Computed properties of Ga7P4Sb3 (Cm)

The starting structure is that of GaP (F-43m), with 3/7 of the P replaced by Sb in one ordered arrangement.

How was it computed?
VASP relaxed the cell in PBE, with PBE PAW potentials (P, Ga_d, Sb), a 450 eV cutoff, Gaussian smearing of 0.02 eV. That geometry also served for the hybrid HSE06@PBE (GPAW). A copy was also relaxed with the machine-learned potential PET-MAD-S 1.6.

Computing times, on virtual CPUs of a shared server
Method | k-points | One run
PBE (VASP) | 6×6×2 | not given
TASK (GPAW) | 6×6×2 | 5 min on 6 CPUs
HSE06@PBE (GPAW) | 3×3×1 | 3.2 min on 2 CPUs
PET-MAD-S 1.6 | n/a | under 1 s on 1 CPU
One run is the wall time to compute the 14-atom cell from scratch, at fixed geometry with those k-points, plus any analysis of its bands, orbitals and charges, which differs between methods.

The formation energy's elemental references include orthorhombic P.

Where are the atoms?
The crystal is monoclinic (Cm). Its primitive cell in fractional coordinates:
a, b, c = 7.114, 7.114, 12.264 Å; α, β, γ = 95.53°, 95.53°, 33.57°
P 0.3968 0.3968 0.3288
P 0.9672 0.9672 0.6094
P 0.535 0.535 0.8906
P 0.1016 0.1016 0.1712
Ga 0.0086 0.0086 0.9932
Ga 0.5589 0.5589 0.2644
Ga 0.133 0.133 0.5667
Ga 0.7053 0.7053 0.8653
Ga 0.2794 0.2794 0.1679
Ga 0.872 0.872 0.4318
Ga 0.4403 0.4403 0.7121
Sb 0.6777 0.6777 0.45
Sb 0.2512 0.2512 0.7495
Sb 0.8231 0.8231 0.0493

What does the calculation predict?
Method | Band gap (eV) | Formation energy (eV/atom) | Volume per atom (Å³) | Bulk modulus (GPa)
PBE | 0.11 | −0.253 | 24.39 | n/a
HSE06@PBE | 0.83 | n/a | n/a | n/a
PET-MAD-S 1.6 | n/a | −0.336 | 23.59 | 63

The PBE gap is so narrow that the bands may be crossed or inverted.

What is known of its stability?
At 0 K, PET-MAD-S 1.6 finds no imaginary vibration in a supercell of 56 atoms.